Relaxed structures: HfZrN2

In HfZrN2, every Zr atom was replaced by Ti, Nb or Mo. Each began in the structure of HfZrN2, and the atoms and the lattice relaxed within its symmetry.

HfZrN2 (P-6m2), relaxed in SCAN (VASP):
{"group": "P-6m2", "cell": {"a": 3.151, "c": 5.438}, "sites": [["Hf", "1a", 0, 0, 0], ["N", "2h", "1/3", "2/3", 0.2447], ["Zr", "1f", "2/3", "1/3", 0.5]]}

HfTiN2 (P-6m2), relaxed in r2SCAN (VASP):
{"group": "P-6m2", "cell": {"a": 3.046, "c": 5.262}, "sites": [["Hf", "1a", 0, 0, 0], ["N", "2h", "1/3", "2/3", 0.2577], ["Ti", "1f", "2/3", "1/3", 0.5]]}

HfTiN2 (P-6m2), relaxed in SCAN (VASP):
{"group": "P-6m2", "cell": {"a": 3.034, "c": 5.248}, "sites": [["Hf", "1a", 0, 0, 0], ["N", "2h", "1/3", "2/3", 0.2577], ["Ti", "1f", "2/3", "1/3", 0.5]]}

HfNbN2 (P-6m2), relaxed in SCAN (VASP):
{"group": "P-6m2", "cell": {"a": 3.037, "c": 5.552}, "sites": [["Hf", "1a", 0, 0, 0], ["N", "2h", "1/3", "2/3", 0.2526], ["Nb", "1f", "2/3", "1/3", 0.5]]}

HfMoN2 (P-6m2), relaxed in SCAN (VASP):
{"group": "P-6m2", "cell": {"a": 2.966, "c": 5.58}, "sites": [["Hf", "1a", 0, 0, 0], ["Mo", "1f", "2/3", "1/3", 0.5], ["N", "2h", "1/3", "2/3", 0.2636]]}

HfNbN2 (P-6m2), held on the lattice of HfZrN2, relaxed in r2SCAN (VASP):
{"group": "P-6m2", "cell": {"a": 3.16, "c": 5.454}, "sites": [["Hf", "1a", 0, 0, 0], ["N", "2h", "1/3", "2/3", 0.2547], ["Nb", "1f", "2/3", "1/3", 0.5]]}

HfNbN2 (P-6m2), held on the lattice of HfZrN2, relaxed in PBEsol (Quantum ESPRESSO):
{"group": "P-6m2", "cell": {"a": 3.143, "c": 5.414}, "sites": [["Hf", "1a", 0, 0, 0], ["N", "2h", "1/3", "2/3", 0.2559], ["Nb", "1f", "2/3", "1/3", 0.5]]}

HfNbN2 (P-6m2), held on the lattice of HfZrN2, relaxed in SCAN (VASP):
{"group": "P-6m2", "cell": {"a": 3.151, "c": 5.44}, "sites": [["Hf", "1a", 0, 0, 0], ["N", "2h", "1/3", "2/3", 0.2514], ["Nb", "1f", "2/3", "1/3", 0.5]]}
